Relaxed structures: ZnSe2

In ZnSe2, one Se atom in 16 was replaced by S, Cl or Sb. All runs used one cell of 24 atoms, in which the atoms and the lattice relaxed.

S substituting for Se in ZnSe2 (Pa-3), 1 in 16, relaxed in PBEsol (GPAW):
{"group": "R3", "cell": {"a": 8.79, "c": 21.543}, "sites": [["S", "3a", 0, 0, 0.3027], ["Se", "3a", 0, 0, 0.1983], ["Se", "3a", 0, 0, 0.694], ["Se", "3a", 0, 0, 0.8043], ["Se", "9b", 0.0196, 0.2598, 0.5654], ["Se", "9b", 0.0198, 0.2608, 0.0651], ["Se", "9b", 0.0927, 0.6856, 0.1015], ["Se", "9b", 0.0933, 0.6856, 0.6018], ["Zn", "3a", 0, 0, 0.0009], ["Zn", "3a", 0, 0, 0.4995], ["Zn", "9b", 0.0019, 0.5001, 0.5002], ["Zn", "9b", 0.0087, 0.5046, 0.9993]]}

Cl substituting for Se in ZnSe2 (Pa-3), 1 in 16, spin-polarized, relaxed in PBEsol (GPAW):
{"group": "R3", "cell": {"a": 8.734, "c": 21.976}, "sites": [["Cl", "3a", 0, 0, 0.6807], ["Se", "3a", 0, 0, 0.1946], ["Se", "3a", 0, 0, 0.3028], ["Se", "3a", 0, 0, 0.8175], ["Se", "9b", 0.0176, 0.7578, 0.0656], ["Se", "9b", 0.0188, 0.7585, 0.565], ["Se", "9b", 0.0901, 0.4013, 0.604], ["Se", "9b", 0.0905, 0.407, 0.1], ["Zn", "3a", 0, 0, 0.4998], ["Zn", "3a", 0, 0, 0.9996], ["Zn", "9b", 0.0104, 0.5058, 0.5014], ["Zn", "9b", 0.1642, 0.8293, 0.3323]]}

Sb substituting for Se in ZnSe2 (Pa-3), 1 in 16, relaxed in PBEsol (GPAW):
{"group": "R3", "cell": {"a": 8.838, "c": 21.842}, "sites": [["Sb", "3a", 0, 0, 0.3093], ["Se", "3a", 0, 0, 0.1927], ["Se", "3a", 0, 0, 0.6958], ["Se", "3a", 0, 0, 0.8051], ["Se", "9b", 0.0182, 0.2574, 0.0654], ["Se", "9b", 0.0207, 0.2601, 0.5637], ["Se", "9b", 0.0921, 0.6866, 0.6011], ["Se", "9b", 0.093, 0.6893, 0.1022], ["Zn", "3a", 0, 0, 0.5002], ["Zn", "3a", 0, 0, 0.9987], ["Zn", "9b", 0.1666, 0.3401, 0.3335], ["Zn", "9b", 0.1684, 0.8299, 0.8335]]}
